Relaxed structures: HfTiO4

Films of HfTiO4 with (001) faces were cut to different thicknesses. Each has the bulk's composition, and bare surfaces. Indices refer to the conventional cell of the ordered crystal (P2/c). On the tetragonal axes of the simpler crystal in which Ti and Hf aren't told apart, (001) is of the type {001}. The in-plane lattice was held at the bulk's, and all atoms relaxed.

The (001) surface of HfTiO4 (P2/c), 5.1 Å film, relaxed in PBEsol:
12
Lattice="5.4621 0 0 0 5.4751 0 0 0 16.5071" pbc="T T F"
O 3.529 2.203 6.499
O 0.625 4.758 6.491
Hf 1.973 0.647 7
Ti 4.745 3.4 7.095
O 0.717 2.158 7.482
O 3.498 4.863 7.497
O 1.907 0.612 9.01
O 4.688 3.317 9.026
Ti 0.66 2.075 9.412
Hf 3.432 4.828 9.507
O 4.78 0.717 10.016
O 1.876 3.272 10.008
